Zr2CoSi3 (P63/mmc)

This crystal was built from Zr2FeAl3 (P63/mmc) by replacing Al by Si, then replacing Fe by Co.

Method
r2SCAN: meta-GGA DFT (our DFT code), gave the structure
HSE06: hybrid DFT (our DFT code), relaxed for itself
PBEsol: plane-wave DFT (VASP), relaxed for itself
SevenNet-0: machine-learned potential, relaxed for itself

Computing times, on virtual CPUs of a shared AMD EPYC server
Method | k-points | One run
r2SCAN (our DFT code) | 7×7×4 | 28 s on 1 CPU
r2SCAN (VASP) | 7×7×4 | not given
PBEsol (VASP) | 7×7×4 | not given
revTPSS (VASP) | 7×7×4 | not given
HISS (our DFT code) | 7×7×4 | 52 s on 6 CPUs
HSE06 (our DFT code) | 7×7×4 | 61 s on 6 CPUs
SevenNet-0 | n/a | under 1 s on 1 CPU
PBEsol+DMFT (w2dynamics) | 8×8×4 | not given
One run is the wall time to compute the 12-atom cell from scratch, at fixed geometry with those k-points, plus any analysis of its bands, orbitals and charges, which differs between methods. DMFT's k-points and times are for primitive cells, which can have fewer atoms, and one run covers its bands and all the iterations of its loop.

The properties listed below are for a state with no moment on Co. HSE06 tends to make a metal's bands too wide and its moments too large, so a GGA is often nearer to measurement. The density of states is a broadened average over interpolated bands, and can be 20% or more from the value at the Fermi level itself.

Structure
{"space_group": "P63/mmc (No. 194)", "abc_angstrom": [5.081, 5.081, 7.75], "angles": [90, 90, 120], "sites": [["Si", "6h", 0.332, 0.166, 0.25], ["Co", "2a", 0, 0, 0], ["Zr", "4f", 0.3333, 0.6667, 0.0649]]}

Properties
Property | r2SCAN | HSE06 | PBEsol | SevenNet-0
Formation energy (eV/atom) | −0.681 | −0.633 | −0.815 | −0.744
Volume per atom (Å³) | 14.44 | 14.35 | 14.27 | 14.49
Bulk modulus (GPa) | n/a | 178 | n/a | 172
Density of states within 0.4 eV of E_F (states/eV per atom) | 0.49 | 0.39 | 0.50 | n/a
Shear modulus (GPa) | n/a | 110 | n/a | 69
Debye temperature from elasticity (K) | n/a | 569 | n/a | 457
Highest phonon at Γ (cm⁻¹) | n/a | 444 | n/a | 381

It has no band gap in r2SCAN, and the states at the Fermi level are mainly Zr d and Co d. It has none in HISS or HSE06 either. Dynamical mean-field theory (PBEsol+DMFT in w2dynamics; U = 7.3 eV and J = 0.88 eV on Co d) describes the paramagnet at 600 K. Such results depend on U and J. The paramagnet is a Fermi liquid. It has a mass enhancement of 1.1 and no large unscreened d moment.

Stability
At 0 K, HSE06 finds no imaginary vibration at the zone centre.